Monoclinic MnFe2Nb2O8 from first principles

The starting structure is that of MnZn2Nb2O8 (C2/c), with Zn replaced by Fe.

Method
VASP relaxed the atoms and the lattice in PBE+U, with PBE PAW potentials (O, Mn_pv, Fe_pv, Nb_pv), a 520 eV cutoff, Gaussian smearing of 0.05 eV, U = 3.9 eV on Mn d, U = 5.3 eV on Fe d and 4×4×4 k-points along the computed cell's own vectors. r2SCAN was run once at that geometry, with no U, from the same starting spins. The spins are collinear and spin–orbit coupling is left out, so no moment has an orbital part. An atom's moment is the part within a sphere round it, so the atoms' moments needn't add up to the cell's. In a test, such moments on V to Ni lay typically 0.2 to 0.4 μB from measured ordered moments. In a test, a search of spin orders like the one below ended with antiparallel spins for three in four known antiferromagnets, and with parallel ones for seven in eight ferromagnets.

Computing times, on virtual CPUs of a shared Intel Xeon server
Method | k-points | Work | Runs | Total CPU time
PBE+U (VASP) | 4×4×4 | 1 cell of 26 atoms, relaxed | 9 | 42 h
r2SCAN (VASP) | 4×4×4 | 1 cell of 26 atoms, fixed geometry | 1 | 7.8 h
A total includes any relaxation, mostly from another method's geometry, and further runs for band edges, spin states, other properties or references, whose cells and meshes can differ.

The PBE+U formation energy is against the pure elements, each relaxed by the same method but with no U on Mn or Fe. It includes the fitted corrections of Wang et al. (2021) that the Materials Project uses: −0.687 eV for each O, −1.668 eV for each Mn and −2.256 eV for each Fe. In a test on known compounds, such values lay typically 0.05 eV per atom from measured enthalpies, and over 0.18 in one case of ten. It doesn't show whether the crystal is stable against other compounds.

Results
Net spin moment of the 26-atom cell: PBE+U gives 0.00 μB, r2SCAN gives 0.00 μB
Formation energy: PBE+U gives −2.452 eV/atom
Volume: PBE+U gives 12.17 Å³ per atom

In PBE+U the state given has antiparallel spins that cancel, and a gap at the computed k-points. Its spins started with sizes of 5 μB on Mn and 5 μB on Fe. The crystal was first relaxed from a start with parallel spins, and two other patterns of signs were then tried at that geometry. The lower lay 6 meV per atom of Fe or Mn below the first state, so it was relaxed in its turn and is the one given. The first had parallel spins, with a net moment of 26.00 μB for this cell. So small a difference leaves the true order open. The relaxation kept the symmetry of the atoms and their starting spins. Any distortions of under 0.02 Å were then averaged out.

Structure
The crystal is monoclinic (C2/c). Its 26-atom cell in POSCAR format:
MnFe2Nb2O8
1.0
9.7843 -3.0622 -0.0813
9.7843 3.0622 -0.0813
-0.0471 0 5.2823
O Mn Fe Nb
16 2 4 4
Direct
0.1793 0.9633 0.4322
0.0367 0.8207 0.0678
0.8207 0.0367 0.5678
0.9633 0.1793 0.9322
0.4309 0.6888 0.9098
0.3112 0.5691 0.5902
0.5691 0.3112 0.0902
0.6888 0.4309 0.4098
0.2888 0.08 0.0581
0.92 0.7112 0.4419
0.8416 0.5395 0.1293
0.4605 0.1584 0.3707
0.1584 0.4605 0.8707
0.5395 0.8416 0.6293
0.08 0.2888 0.5581
0.7112 0.92 0.9419
0.6573 0.3427 0.75
0.3427 0.6573 0.25
0.403 0.1371 0.744
0.8629 0.597 0.756
0.597 0.8629 0.256
0.1371 0.403 0.244
0.2778 0.9539 0.7692
0.0461 0.7222 0.7308
0.7222 0.0461 0.2308
0.9539 0.2778 0.2692

Spin moments in μB, in the same order of atoms:
PBE+U: 0.00 0.00 0.00 0.00 0.00 0.00 0.00 0.00 0.02 0.02 0.03 0.03 −0.03 −0.03 −0.02 −0.02 4.61 −4.61 −3.72 −3.72 3.72 3.72 0.00 0.00 0.00 0.00
r2SCAN: −0.01 −0.01 0.01 0.01 0.00 0.00 0.00 0.00 0.03 0.03 0.05 0.05 −0.05 −0.05 −0.05 −0.05 4.52 −4.51 −3.64 −3.64 3.60 3.60 0.02 0.02 0.03 0.03